Relaxed structures: URuB4

One point defect at a time was put into URuB4: B vacancy (site 2 of 3); B vacancy (site 3 of 3); U vacancy. The perfect cell has 24 atoms. In each cell the atoms and the lattice relaxed.

A neutral B vacancy (site 2 of 3) in URuB4 (Cmmm), 24-atom cell, spin-polarized, relaxed in PBEsol:
{"group": "Imm2", "cell": {"a": 6.831, "b": 9.318, "c": 7.38}, "sites": [["B", "2a", 0, 0, 0.8903], ["B", "2b", 0, 0.5, 0.1299], ["B", "2b", 0, 0.5, 0.3713], ["B", "4d", 0, 0.0944, 0.2504], ["B", "4d", 0, 0.1602, 0.0273], ["B", "4d", 0, 0.1704, 0.4603], ["B", "4d", 0, 0.3417, 0.9743], ["B", "4d", 0, 0.344, 0.5238], ["B", "4d", 0, 0.4066, 0.7512], ["Ru", "4c", 0.2402, 0, 0.4377], ["Ru", "4c", 0.2488, 0.5, 0.5718], ["U", "8e", 0.2433, 0.1938, 0.7463]]}

A neutral B vacancy (site 2 of 3) in URuB4 (Cmmm), 24-atom cell, spin-polarized, relaxed in r2SCAN (doubtful):
{"group": "Imm2", "cell": {"a": 6.945, "b": 9.39, "c": 7.469}, "sites": [["B", "2a", 0, 0, 0.6286], ["B", "2a", 0, 0, 0.8737], ["B", "2b", 0, 0.5, 0.3945], ["B", "4d", 0, 0.0926, 0.2515], ["B", "4d", 0, 0.1551, 0.0255], ["B", "4d", 0, 0.1573, 0.4733], ["B", "4d", 0, 0.3282, 0.956], ["B", "4d", 0, 0.3409, 0.5287], ["B", "4d", 0, 0.4062, 0.7502], ["Ru", "4c", 0.2406, 0.5, 0.9374], ["Ru", "4c", 0.2491, 0, 0.0712], ["U", "8e", 0.2426, 0.3066, 0.2465]]}

A neutral B vacancy (site 3 of 3) in URuB4 (Cmmm), 24-atom cell, relaxed in PBEsol:
{"group": "Imm2", "cell": {"a": 6.97, "b": 7.27, "c": 9.197}, "sites": [["B", "2a", 0, 0, 0.1728], ["B", "2b", 0, 0.5, 0.6572], ["B", "2b", 0, 0.5, 0.8434], ["B", "4d", 0, 0.1198, 0.7487], ["B", "4d", 0, 0.2202, 0.0932], ["B", "4d", 0, 0.2313, 0.4047], ["B", "4d", 0, 0.2732, 0.9099], ["B", "4d", 0, 0.2745, 0.5874], ["B", "4d", 0, 0.379, 0.2488], ["Ru", "8e", 0.2497, 0.3131, 0.7507], ["U", "4c", 0.2476, 0, 0.5455], ["U", "4c", 0.249, 0, 0.952]]}

A neutral B vacancy (site 3 of 3) in URuB4 (Cmmm), 24-atom cell, relaxed in r2SCAN:
{"group": "Imm2", "cell": {"a": 7.03, "b": 7.306, "c": 9.233}, "sites": [["B", "2a", 0, 0, 0.1703], ["B", "2b", 0, 0.5, 0.6579], ["B", "2b", 0, 0.5, 0.8434], ["B", "4d", 0, 0.1197, 0.7487], ["B", "4d", 0, 0.2202, 0.0933], ["B", "4d", 0, 0.2343, 0.4053], ["B", "4d", 0, 0.2733, 0.9101], ["B", "4d", 0, 0.2747, 0.5878], ["B", "4d", 0, 0.379, 0.2483], ["Ru", "8e", 0.25, 0.188, 0.251], ["U", "4c", 0.2475, 0, 0.5449], ["U", "4c", 0.2492, 0, 0.9522]]}

A neutral U vacancy in URuB4 (Cmmm), 24-atom cell, spin-polarized, relaxed in PBEsol:
{"group": "Imm2", "cell": {"a": 6.919, "b": 7.243, "c": 9.229}, "sites": [["B", "4c", 0.2349, 0.5, 0.5985], ["B", "4c", 0.2481, 0.5, 0.4094], ["B", "8e", 0.2457, 0.3781, 0.9975], ["B", "8e", 0.2479, 0.2246, 0.8419], ["B", "8e", 0.2493, 0.2763, 0.6589], ["Ru", "4d", 0, 0.1844, 0.0014], ["Ru", "4d", 0, 0.3129, 0.498], ["U", "2a", 0, 0, 0.2957], ["U", "2a", 0, 0, 0.6989], ["U", "2b", 0, 0.5, 0.1978]]}
